Relaxed structures: Y2PtSi

The outermost plane of Y on both faces of a (001) film of Y2PtSi was replaced by Sc, La or Lu. The film has 8 atoms in its cell. They relaxed, at the in-plane lattice that an earlier step gave it.

A (001) film of Y2PtSi, about 7 Å thick (on the ordered crystal's own axes), relaxed in PBEsol:
8
Lattice="5.708 0 0 0 4.1812 0 0 0 19.091" pbc="T T F"
Y 4.199 1.045 6.622
Si 1.398 1.045 7.436
Pt 2.927 3.136 7.882
Y 0.034 3.136 9.062
Y 2.916 1.045 10.029
Pt 0.024 1.045 11.208
Si 1.553 3.136 11.655
Y 4.46 3.136 12.469

A (001) film of Y2PtSi, about 7 Å thick (on the ordered crystal's own axes), with Sc for the outermost Y, relaxed in PBEsol:
8
Lattice="5.708 0 0 0 4.1812 0 0 0 18.8579" pbc="T T F"
Sc 4.154 1.045 6.727
Si 1.432 1.045 7.315
Pt 2.946 3.136 7.75
Y 0.05 3.136 8.916
Y 2.901 1.045 9.942
Pt 0.004 1.045 11.108
Si 1.519 3.136 11.543
Sc 4.505 3.136 12.131

A (001) film of Y2PtSi, about 7 Å thick (on the ordered crystal's own axes), with La for the outermost Y, relaxed in PBEsol:
8
Lattice="5.708 0 0 0 4.1812 0 0 0 18.8579" pbc="T T F"
La 4.157 1.045 6.276
Si 1.378 1.045 7.386
Pt 2.916 3.136 7.753
Y 0.008 3.136 8.951
Y 2.943 1.045 9.907
Pt 0.035 1.045 11.105
Si 1.572 3.136 11.472
La 4.501 3.136 12.582

A (001) film of Y2PtSi, about 7 Å thick (on the ordered crystal's own axes), with Lu for the outermost Y, relaxed in PBEsol:
8
Lattice="5.708 0 0 0 4.1812 0 0 0 18.8579" pbc="T T F"
Lu 4.203 1.045 6.597
Si 1.401 1.045 7.31
Pt 2.934 3.136 7.763
Y 0.045 3.136 8.934
Y 2.906 1.045 9.924
Pt 0.016 1.045 11.095
Si 1.549 3.136 11.548
Lu 4.455 3.136 12.261
